MgCe2CoO6 (R-3)

This crystal was modelled from MgLa2CoO6 (R-3) by replacing La by Ce.

Method
The geometry is from PBEsol (our DFT code, 420 eV cutoff) under symmetry constraints. Single-point runs followed with mBEEF (VASP). Values from the hybrid HSE06 (our DFT code) and the machine-learned potential CHGNet 0.3.0 follow a separate relaxation.

Computing times, on virtual CPUs of a shared AMD EPYC server
Method | k-points | One run
PBEsol (our DFT code) | 7×7×7 | 96 s on 1 CPU
mBEEF (VASP) | 7×7×7 | not given
HSE06 (our DFT code) | 7×7×7 | 5.3 min on 16 CPUs
CHGNet 0.3.0 | n/a | under 1 s on 1 CPU
One run is the wall time to compute the 10-atom cell from scratch, at fixed geometry with those k-points, plus any analysis of its bands, orbitals and charges, which differs between methods.

HSE06 tends to make a metal's bands too wide and its moments too large, so a GGA is often nearer to measurement. mBEEF is a meta-GGA that was fitted to molecules, solids and adsorption together. The density of states is a broadened average over interpolated bands, and can be 20% or more from the value at the Fermi level itself. Bulk MgCe2CoO6 was computed with parallel spins. At its relaxed geometry under PBEsol, the lower of two antiparallel starts ends about 15 meV per magnetic atom higher, and no other order was tried.

Structure
{"space_group": "R-3 (No. 148, hexagonal axes)", "abc_angstrom": [5.441, 5.441, 12.767], "angles": [90, 90, 120], "sites": [["O", "18f", 0.0155, 0.4234, 0.2496], ["Mg", "3a", 0, 0, 0], ["Co", "3b", 0, 0, 0.5], ["Ce", "6c", 0, 0, 0.2553]]}

Properties
Property | Method and value
Formation energy (eV/atom) | PBEsol gives −2.696, HSE06 gives −2.839
Spin moment per atom (μB) | PBEsol gives 0.10, HSE06 gives 0.10, mBEEF gives 0.10
Volume per atom (Å³) | PBEsol gives 10.91, HSE06 gives 11.02, CHGNet 0.3.0 gives 12.50
Density of states at E_F (states/eV per atom) | PBEsol gives 1.52, HSE06 gives 0.53, mBEEF gives 1.33
Highest phonon at Γ (cm⁻¹) | PBEsol gives 653, CHGNet 0.3.0 gives 573

It has no band gap in PBEsol, and the states at the Fermi level are mainly Ce f. It has none in HSE06 either. r2SCAN in our DFT code has no result, as it didn't converge within the allowed steps.

Stability
At 0 K, PBEsol finds it unstable against strain.